Relaxed structures: In2Ga3PSb4

Biaxial strain was applied to In2Ga3PSb4 in the (10-10) plane. Positive strain is tensile. Indices refer to the conventional cell of the ordered crystal (R3m). The atoms and the rest of the lattice relaxed, so that the only stress is the imposed one.

In2Ga3PSb4 (R3m), relaxed in WC (SIESTA):
{"group": "R3m", "cell": {"a": 4.377, "c": 53.864}, "sites": [["Ga", "3a", 0, 0, 0.1944], ["Ga", "3a", 0, 0, 0.8055], ["Ga", "3a", 0, 0, 0.9999], ["In", "3a", 0, 0, 0.4035], ["In", "3a", 0, 0, 0.5979], ["P", "3a", 0, 0, 0.8497], ["Sb", "3a", 0, 0, 0.0492], ["Sb", "3a", 0, 0, 0.2439], ["Sb", "3a", 0, 0, 0.4557], ["Sb", "3a", 0, 0, 0.6503]]}

In2Ga3PSb4 (R3m), -1% biaxial strain in the (10-10) plane, relaxed in PBE (VASP):
{"group": "Cm", "cell": {"a": 7.716, "b": 4.378, "c": 18.132, "beta": 98.42}, "sites": [["Ga", "2a", 0.1955, 0, 0.5831], ["Ga", "2a", 0.3051, 0.5, 0.4163], ["Ga", "2a", 0.4987, 0.5, 0.9995], ["In", "2a", 0.0962, 0.5, 0.7932], ["In", "2a", 0.4022, 0, 0.2099], ["P", "2a", 0.3502, 0.5, 0.549], ["Sb", "2a", 0.0503, 0, 0.148], ["Sb", "2a", 0.1506, 0.5, 0.9513], ["Sb", "2a", 0.2445, 0, 0.7322], ["Sb", "2a", 0.4567, 0, 0.3675]]}

In2Ga3PSb4 (R3m), -1% biaxial strain in the (10-10) plane, relaxed in WC (SIESTA):
{"group": "Cm", "cell": {"a": 7.64, "b": 4.333, "c": 17.97, "beta": 98.44}, "sites": [["Ga", "2a", 0.0012, 0, 0.0005], ["Ga", "2a", 0.1949, 0, 0.5838], ["Ga", "2a", 0.305, 0.5, 0.4173], ["In", "2a", 0.0977, 0.5, 0.7898], ["In", "2a", 0.404, 0, 0.2067], ["P", "2a", 0.1495, 0, 0.4504], ["Sb", "2a", 0.0431, 0.5, 0.6325], ["Sb", "2a", 0.2557, 0.5, 0.2681], ["Sb", "2a", 0.3492, 0, 0.0488], ["Sb", "2a", 0.4497, 0.5, 0.8521]]}

In2Ga3PSb4 (R3m), -2% biaxial strain in the (10-10) plane, relaxed in PBE (VASP):
{"group": "Cm", "cell": {"a": 7.776, "b": 4.334, "c": 17.969, "beta": 98.84}, "sites": [["Ga", "2a", 0.1966, 0, 0.5827], ["Ga", "2a", 0.3048, 0.5, 0.4161], ["Ga", "2a", 0.4976, 0.5, 0.9992], ["In", "2a", 0.0942, 0.5, 0.7929], ["In", "2a", 0.4009, 0, 0.2097], ["P", "2a", 0.3511, 0.5, 0.5495], ["Sb", "2a", 0.0512, 0, 0.1482], ["Sb", "2a", 0.1511, 0.5, 0.9516], ["Sb", "2a", 0.2445, 0, 0.7323], ["Sb", "2a", 0.4579, 0, 0.3678]]}

In2Ga3PSb4 (R3m), -2% biaxial strain in the (10-10) plane, relaxed in WC (SIESTA):
{"group": "Cm", "cell": {"a": 7.704, "b": 4.289, "c": 17.809, "beta": 98.89}, "sites": [["Ga", "2a", 0.1957, 0, 0.5822], ["Ga", "2a", 0.3053, 0.5, 0.416], ["Ga", "2a", 0.4975, 0.5, 0.999], ["In", "2a", 0.0938, 0.5, 0.793], ["In", "2a", 0.4008, 0, 0.21], ["P", "2a", 0.3516, 0.5, 0.5502], ["Sb", "2a", 0.0511, 0, 0.1481], ["Sb", "2a", 0.1513, 0.5, 0.9515], ["Sb", "2a", 0.2442, 0, 0.732], ["Sb", "2a", 0.4588, 0, 0.368]]}

In2Ga3PSb4 (R3m), -3% biaxial strain in the (10-10) plane, relaxed in PBE (VASP):
{"group": "Cm", "cell": {"a": 7.84, "b": 4.29, "c": 17.808, "beta": 99.32}, "sites": [["Ga", "2a", 0.198, 0, 0.5821], ["Ga", "2a", 0.305, 0.5, 0.416], ["Ga", "2a", 0.4966, 0.5, 0.9987], ["In", "2a", 0.0921, 0.5, 0.7925], ["In", "2a", 0.399, 0, 0.2096], ["P", "2a", 0.3522, 0.5, 0.5501], ["Sb", "2a", 0.0513, 0, 0.1484], ["Sb", "2a", 0.1517, 0.5, 0.9519], ["Sb", "2a", 0.2445, 0, 0.7324], ["Sb", "2a", 0.4595, 0, 0.3683]]}

In2Ga3PSb4 (R3m), -3% biaxial strain in the (10-10) plane, relaxed in WC (SIESTA):
{"group": "Cm", "cell": {"a": 7.771, "b": 4.245, "c": 17.65, "beta": 99.36}, "sites": [["Ga", "2a", 0.1966, 0, 0.5814], ["Ga", "2a", 0.3052, 0.5, 0.416], ["Ga", "2a", 0.4968, 0.5, 0.9986], ["In", "2a", 0.0912, 0.5, 0.7925], ["In", "2a", 0.3991, 0, 0.2099], ["P", "2a", 0.3529, 0.5, 0.5509], ["Sb", "2a", 0.0515, 0, 0.1484], ["Sb", "2a", 0.1524, 0.5, 0.9518], ["Sb", "2a", 0.2438, 0, 0.732], ["Sb", "2a", 0.4604, 0, 0.3686]]}

In2Ga3PSb4 (R3m), -3% biaxial strain in the (10-10) plane, other dimensions held, relaxed in PBE (VASP):
{"group": "Cm", "cell": {"a": 7.659, "b": 4.29, "c": 17.759, "beta": 98.27}, "sites": [["Ga", "2a", 0.1949, 0, 0.5822], ["Ga", "2a", 0.3063, 0.5, 0.4163], ["Ga", "2a", 0.4981, 0.5, 0.9991], ["In", "2a", 0.0927, 0.5, 0.7931], ["In", "2a", 0.4007, 0, 0.2102], ["P", "2a", 0.3508, 0.5, 0.55], ["Sb", "2a", 0.0513, 0, 0.1479], ["Sb", "2a", 0.152, 0.5, 0.9515], ["Sb", "2a", 0.2434, 0, 0.7317], ["Sb", "2a", 0.4599, 0, 0.368]]}

In2Ga3PSb4 (R3m), -3% biaxial strain in the (10-10) plane, other dimensions held, relaxed in WC (SIESTA):
{"group": "Cm", "cell": {"a": 7.581, "b": 4.245, "c": 17.599, "beta": 98.26}, "sites": [["Ga", "2a", 0.194, 0, 0.5816], ["Ga", "2a", 0.3071, 0.5, 0.4163], ["Ga", "2a", 0.4982, 0.5, 0.9989], ["In", "2a", 0.0923, 0.5, 0.7932], ["In", "2a", 0.4002, 0, 0.2105], ["P", "2a", 0.3512, 0.5, 0.5507], ["Sb", "2a", 0.0507, 0, 0.1478], ["Sb", "2a", 0.1524, 0.5, 0.9514], ["Sb", "2a", 0.2429, 0, 0.7313], ["Sb", "2a", 0.461, 0, 0.3683]]}
